Relaxed structures: MgCu5

Films of MgCu5 with (100) faces were cut to different thicknesses. Each has the bulk's composition, and bare surfaces. Indices refer to the conventional cell of the ordered crystal (C2/m). On the cubic axes of the simpler crystal in which Mg and Cu aren't told apart, (100) is of the type {110}. The in-plane lattice was held at the bulk's, and all atoms relaxed.

MgCu5 (C2/m), relaxed in PBEsol:
{"group": "C2/m", "cell": {"a": 8.19, "b": 3.676, "c": 5.164, "beta": 108.7}, "sites": [["Cu", "2c", 0, 0, 0.5], ["Cu", "4i", 0.1644, 0.5, 0.8223], ["Cu", "4i", 0.1741, 0.5, 0.3424], ["Mg", "2a", 0, 0, 0]]}

The (100) surface of MgCu5 (C2/m), 3.9 Å film, relaxed in r2SCAN:
6
Lattice="3.6865 0 0 0 5.1841 0 0 0 15.7017" pbc="T T F"
Cu 0 0.042 6.631
Cu 0 2.506 6.631
Cu 1.843 1.274 7.851
Mg 1.843 3.866 7.851
Cu 0 0.042 9.071
Cu 0 2.506 9.071

The (100) surface of MgCu5 (C2/m), 3.9 Å film, relaxed in PBEsol:
6
Lattice="3.6757 0 0 0 5.1636 0 0 0 15.7017" pbc="T T F"
Cu 0 0.04 6.632
Cu 0 2.498 6.632
Cu 1.838 1.269 7.851
Mg 1.838 3.851 7.851
Cu 0 0.04 9.07
Cu 0 2.498 9.069

The (100) surface of MgCu5 (C2/m), 7.8 Å film, relaxed in r2SCAN:
12
Lattice="3.6865 0 0 0 5.1841 0 0 0 19.5803" pbc="T T F"
Cu 0 0.058 6.693
Cu 0 2.468 6.66
Mg 1.843 3.85 7.753
Cu 1.843 1.258 7.852
Cu 0 2.531 9.184
Cu 0 5.166 9.219
Cu 1.843 1.248 10.361
Cu 1.843 3.883 10.396
Cu 0 5.155 11.728
Mg 0 2.564 11.827
Cu 1.843 1.172 12.887
Cu 1.843 3.945 12.921

The (100) surface of MgCu5 (C2/m), 7.8 Å film, relaxed in PBEsol:
12
Lattice="3.6757 0 0 0 5.1636 0 0 0 19.5803" pbc="T T F"
Cu 0 0.058 6.7
Cu 0 2.463 6.667
Mg 1.838 3.837 7.758
Cu 1.838 1.256 7.862
Cu 0 2.522 9.187
Cu 0 5.147 9.219
Cu 1.838 1.242 10.361
Cu 1.838 3.867 10.393
Cu 0 5.132 11.719
Mg 0 2.551 11.823
Cu 1.838 1.167 12.88
Cu 1.838 3.925 12.913

The (100) surface of MgCu5 (C2/m), 11.6 Å film, relaxed in r2SCAN:
18
Lattice="3.6865 0 0 0 5.1841 0 0 0 23.4589" pbc="T T F"
Cu 0 2.503 6.648
Cu 0 0.086 6.684
Mg 1.843 3.88 7.755
Cu 1.843 1.289 7.854
Cu 0 2.546 9.154
Cu 0 5.183 9.211
Cu 1.843 1.236 10.379
Cu 1.843 3.906 10.433
Mg 0 2.548 11.729
Cu 0 5.14 11.729
Cu 1.843 1.189 13.026
Cu 1.843 3.859 13.08
Cu 0 5.097 14.248
Cu 0 2.549 14.305
Cu 1.843 3.806 15.605
Mg 1.843 1.215 15.704
Cu 0 2.592 16.811
Cu 0 5.009 16.775

The (100) surface of MgCu5 (C2/m), 11.6 Å film, relaxed in PBEsol:
18
Lattice="3.6757 0 0 0 5.1636 0 0 0 23.4589" pbc="T T F"
Cu 0 0.079 6.698
Cu 0 2.49 6.662
Mg 1.838 3.861 7.766
Cu 1.838 1.28 7.869
Cu 0 2.533 9.163
Cu 0 5.16 9.219
Cu 1.838 1.229 10.385
Cu 1.838 3.889 10.436
Mg 0 2.538 11.729
Cu 0 5.119 11.729
Cu 1.838 1.186 13.023
Cu 1.838 3.846 13.074
Cu 0 5.079 14.24
Cu 0 2.542 14.296
Cu 1.838 3.795 15.59
Mg 1.838 1.214 15.693
Cu 0 2.585 16.797
Cu 0 4.996 16.761

The (100) surface of MgCu5 (C2/m), 15.5 Å film, relaxed in r2SCAN:
24
Lattice="3.6865 0 0 0 5.1841 0 0 0 27.3375" pbc="T T F"
Cu 0 2.496 6.636
Cu 0 0.082 6.674
Mg 1.843 3.874 7.746
Cu 1.843 1.284 7.842
Cu 0 2.541 9.148
Cu 0 5.18 9.206
Cu 1.843 1.238 10.365
Cu 1.843 3.9 10.415
Mg 0 2.551 11.73
Cu 0 5.139 11.726
Cu 1.843 1.19 12.992
Cu 1.843 3.868 13.069
Cu 0 2.587 14.345
Cu 0 5.093 14.269
Mg 1.843 1.226 15.607
Cu 1.843 3.822 15.612
Cu 0 5.061 16.922
Cu 0 2.539 16.972
Cu 1.843 3.781 18.131
Cu 1.843 1.236 18.19
Cu 0 2.493 19.495
Mg 0 5.087 19.591
Cu 1.843 1.281 20.701
Cu 1.843 3.695 20.663

The (100) surface of MgCu5 (C2/m), 15.5 Å film, relaxed in PBEsol:
24
Lattice="3.6757 0 0 0 5.1636 0 0 0 27.3375" pbc="T T F"
Cu 0 0.079 6.697
Cu 0 2.486 6.659
Mg 1.838 3.857 7.765
Cu 1.838 1.277 7.867
Cu 0 2.529 9.165
Cu 0 5.159 9.222
Cu 1.838 1.232 10.379
Cu 1.838 3.883 10.427
Mg 0 2.54 11.738
Cu 0 5.118 11.733
Cu 1.838 1.186 12.995
Cu 1.838 3.852 13.07
Cu 0 2.576 14.342
Cu 0 5.073 14.267
Mg 1.838 1.222 15.6
Cu 1.838 3.808 15.604
Cu 0 5.042 16.911
Cu 0 2.53 16.958
Cu 1.838 3.767 18.115
Cu 1.838 1.233 18.172
Cu 0 2.485 19.471
Mg 0 5.068 19.573
Cu 1.838 3.683 20.641
Cu 1.838 1.276 20.678
